Computed properties of MgZnC (P4222)

MgZnC was derived from Mg2C (Fm-3m) by making a 1 + 1 superlattice of Mg and Zn (111) planes, then rearranging the Zn and Mg atoms into a pattern of space group P4222.

VASP relaxed the cell in HSE06, with PBE PAW potentials (C, Mg, Zn), a 520 eV cutoff, Gaussian smearing of 0.02 eV, 25% exact exchange screened at 0.2 1/Å, and energies, forces and stresses corrected to twice the k-points along each axis by r2SCAN's change. A copy was also relaxed with r2SCAN (VASP).

Computing times, on virtual CPUs of a shared Intel Xeon server
Method | k-points | One run
HSE06 (VASP) | 3×3×3 | 5.7 min on 6 CPUs
r2SCAN (VASP) | 5×5×5 | 4.4 min on 1 CPU
mBJ (VASP) | 5×5×5 | 2.2 min on 1 CPU
r2SCAN0 (VASP) | 3×3×3 | 2.4 min on 6 CPUs
HSE06+BSE (VASP) | 6×6×6 | 20 min on 16 CPUs
One run is the wall time to compute the 12-atom cell from scratch, at fixed geometry with those k-points, plus any analysis of its bands, orbitals and charges, which differs between methods. Semilocal runs correct the energies, forces and stresses of HSE06 (VASP) for a coarse k-mesh, and a single run's time leaves them out. The time of a method with +BSE in its name includes its semilocal bands and screening, but not the run whose gap it borrows.

A machine-learned potential finds that this structure, once disturbed, distorts and gains at least 121 meV per atom. The formation energy's elemental references include diamond-cubic C. Optical values are for the mean permittivity over polarisations, from direct transitions, broadened by 0.1 eV or more, and lack excitons, local fields and phonons. They have a k-mesh of their own (12×12×12), which can leave them a few per cent off. For HSE06 they come from its own bands, often on a coarser mesh. The onset of absorption is not the band gap. In tests on known crystals, it was typically 23% too low in PBEsol and 8% too low in r2SCAN, but 9% too high with the hybrid HSE06. The HSE06 k-mesh is coarse, which can put its gap about 0.05 eV off.

The crystal is tetragonal (P4222). Its primitive cell in extended XYZ format, in Å:
12
Lattice="-3.7342 2.156 3.049 0 -4.3119 3.049 3.7377 2.158 3.0518" pbc="T T T"
C -3.729 2.148 3.049
C -1.861 1.082 6.092
C -0.003 2.154 3.058
C -1.872 -1.07 3.049
Zn 0.001 0.001 2.287
Zn 1.87 -1.076 5.338
Zn 0.001 -2.155 3.812
Zn 0.003 0.002 6.862
Mg 0.003 2.157 5.338
Mg -1.866 -1.077 5.336
Mg 1.87 1.079 3.813
Mg -1.866 1.078 3.812

At 0 K, the machine-learned potential PET-OMat-S finds it unstable, with imaginary vibration at the zone centre (down to 65i cm⁻¹). In HSE06 another ordering, of space group F-43m, lies 72 meV/atom lower.

Method | Band gap (eV) | Formation energy (eV/atom) | Volume per atom (Å³) | Onset of strong absorption (10 per μm), in eV
HSE06 | 1.34 | 0.419 | 12.28 | 2.77
r2SCAN | 0.77 | 0.333 | 12.21 | 2.19

In HSE06 the gap is direct in this ordered cell; the valence edge is mainly C p; the conduction edge is mainly C s and Zn s. r2SCAN0 typically makes a semiconductor's gap 0.7 eV too wide. The hybrid r2SCAN0 in the program VASP disagrees on the band gap, giving 2.15 eV. vdW-DF3-opt1 typically makes a semiconductor's gap 1.2 eV too narrow. VdW-DF3-opt1 in the program Quantum ESPRESSO disagrees on the band gap, giving 0.40 eV.